Relaxed structures: Ti2In2N

One point defect at a time was put into Ti2In2N: In-on-Ti antisite; N interstitial; O interstitial. The perfect cell has 35 atoms. Its lattice was held, and the atoms relaxed.

A neutral In-on-Ti antisite in Ti2In2N (R-3m), 35-atom cell, relaxed in r2SCAN:
{"group": "R3", "cell": {"a": 8.276, "c": 29.103}, "sites": [["In", "3a", 0, 0, 0.1378], ["In", "3a", 0, 0, 0.3094], ["In", "3a", 0, 0, 0.4075], ["In", "9b", 0.0524, 0.7826, 0.0684], ["In", "9b", 0.0528, 0.8134, 0.9739], ["In", "9b", 0.1336, 0.4331, 0.4068], ["In", "9b", 0.1435, 0.4293, 0.3092], ["N", "3a", 0, 0, 0.8583], ["N", "9b", 0.046, 0.8078, 0.5245], ["N", "9b", 0.1331, 0.4161, 0.8606], ["Ti", "3a", 0, 0, 0.5615], ["Ti", "9b", 0.0477, 0.813, 0.2278], ["Ti", "9b", 0.0508, 0.8098, 0.8206], ["Ti", "9b", 0.1417, 0.4258, 0.1544], ["Ti", "9b", 0.1509, 0.428, 0.5624]]}

A neutral In-on-Ti antisite in Ti2In2N (R-3m), 35-atom cell, relaxed in PBEsol:
{"group": "R3", "cell": {"a": 8.253, "c": 28.718}, "sites": [["In", "3a", 0, 0, 0.5924], ["In", "3a", 0, 0, 0.6907], ["In", "3a", 0, 0, 0.8619], ["In", "9b", 0.034, 0.2336, 0.2597], ["In", "9b", 0.0482, 0.2378, 0.3575], ["In", "9b", 0.1164, 0.7191, 0.5981], ["In", "9b", 0.147, 0.7195, 0.693], ["N", "3a", 0, 0, 0.1418], ["N", "9b", 0.0504, 0.2503, 0.8063], ["N", "9b", 0.1409, 0.7122, 0.1422], ["Ti", "3a", 0, 0, 0.4388], ["Ti", "9b", 0.0487, 0.2402, 0.512], ["Ti", "9b", 0.0566, 0.2389, 0.1046], ["Ti", "9b", 0.1431, 0.7171, 0.8455], ["Ti", "9b", 0.147, 0.7147, 0.4391]]}

A neutral N interstitial in Ti2In2N (R-3m), 35-atom cell, relaxed in r2SCAN:
{"group": "R3", "cell": {"a": 8.276, "c": 29.103}, "sites": [["In", "3a", 0, 0, 0.8849], ["In", "3a", 0, 0, 0.9829], ["In", "9b", 0.0492, 0.7918, 0.5552], ["In", "9b", 0.0519, 0.8153, 0.6505], ["In", "9b", 0.1372, 0.4333, 0.8847], ["In", "9b", 0.1454, 0.4281, 0.9821], ["N", "3a", 0, 0, 0.4249], ["N", "3a", 0, 0, 0.5097], ["N", "9b", 0.047, 0.8086, 0.1005], ["N", "9b", 0.1433, 0.4294, 0.4343], ["Ti", "3a", 0, 0, 0.1367], ["Ti", "3a", 0, 0, 0.7298], ["Ti", "9b", 0.0483, 0.8095, 0.8051], ["Ti", "9b", 0.0489, 0.8057, 0.3962], ["Ti", "9b", 0.141, 0.4281, 0.7304], ["Ti", "9b", 0.1531, 0.4414, 0.139]]}

A neutral N interstitial in Ti2In2N (R-3m), 35-atom cell, relaxed in PBEsol:
{"group": "R3", "cell": {"a": 8.253, "c": 28.718}, "sites": [["In", "3a", 0, 0, 0.0171], ["In", "3a", 0, 0, 0.1152], ["In", "9b", 0.0374, 0.2332, 0.7822], ["In", "9b", 0.0503, 0.2385, 0.6846], ["In", "9b", 0.1252, 0.7165, 0.1115], ["In", "9b", 0.1486, 0.7182, 0.0158], ["N", "3a", 0, 0, 0.4897], ["N", "3a", 0, 0, 0.5746], ["N", "9b", 0.0479, 0.2385, 0.2322], ["N", "9b", 0.1414, 0.7139, 0.5661], ["Ti", "3a", 0, 0, 0.2692], ["Ti", "3a", 0, 0, 0.8637], ["Ti", "9b", 0.0451, 0.225, 0.5283], ["Ti", "9b", 0.0457, 0.238, 0.9358], ["Ti", "9b", 0.1396, 0.7158, 0.2703], ["Ti", "9b", 0.1435, 0.716, 0.8622]]}

A neutral O interstitial in Ti2In2N (R-3m), 35-atom cell, relaxed in r2SCAN:
36
Lattice="1.5641 8.1271 0 -6.2562 5.418 0 3.1281 3.612 9.7011" pbc="T T T"
N -1.551 2.736 0.099
N -3.127 5.421 0.094
N -0.022 5.444 0.099
N -4.683 8.127 0.141
N 1.564 8.142 0.113
N -1.567 8.162 0.13
N -3.146 10.861 0.148
Ti -1.586 6.369 1.142
Ti -3.136 3.611 1.16
Ti 0.015 3.633 1.159
Ti -4.682 6.326 1.186
Ti 0.007 9.061 1.189
Ti -4.714 11.761 1.192
Ti -3.128 9.046 1.26
In -1.579 4.619 3.232
In -0.004 7.251 3.535
In -1.554 9.951 3.545
In 1.574 9.951 3.518
In -3.129 12.641 3.532
In 1.551 4.535 3.56
In -3.135 7.238 3.56
In 0.059 12.208 5.784
In 1.555 4.509 6.395
In -3.106 7.188 6.383
In -0.02 7.212 6.359
In 1.641 9.847 6.381
In -1.633 9.875 6.397
In -3.098 12.605 6.367
O -0.01 12.715 7.801
Ti 3.128 5.436 8.737
Ti -1.56 8.145 8.733
Ti 1.564 8.136 8.71
Ti -0.014 10.913 8.703
Ti 3.118 10.851 8.738
Ti 1.515 13.539 8.744
Ti -1.514 13.542 8.756

A neutral O interstitial in Ti2In2N (R-3m), 35-atom cell, relaxed in PBEsol:
36
Lattice="1.5597 8.1045 0 -6.2389 5.403 0 3.1194 3.602 9.5727" pbc="T T T"
N -1.549 2.728 0.1
N -3.118 5.413 0.085
N -0.019 5.43 0.096
N -4.67 8.109 0.143
N -1.563 8.145 0.129
N 1.558 8.122 0.114
N -3.137 10.834 0.156
Ti -3.124 3.606 1.134
Ti 0.014 3.627 1.133
Ti -1.584 6.357 1.107
Ti -4.664 6.312 1.151
Ti -3.121 9.025 1.236
Ti 0.004 9.041 1.161
Ti -4.704 11.729 1.164
In -1.574 4.638 3.185
In 1.542 4.529 3.515
In -3.128 7.228 3.51
In -0.001 7.241 3.486
In -1.551 9.93 3.499
In 1.57 9.927 3.468
In -3.12 12.612 3.485
In 0.057 12.089 5.684
In 1.546 4.493 6.318
In -3.097 7.153 6.302
In -0.019 7.188 6.281
In -1.643 9.823 6.324
In 1.655 9.795 6.304
In -3.085 12.552 6.291
O -0.008 12.701 7.666
Ti 3.118 5.423 8.638
Ti -1.559 8.121 8.638
Ti 1.56 8.112 8.613
Ti 3.113 10.824 8.636
Ti -0.012 10.906 8.595
Ti 1.5 13.502 8.642
Ti -1.502 13.501 8.652
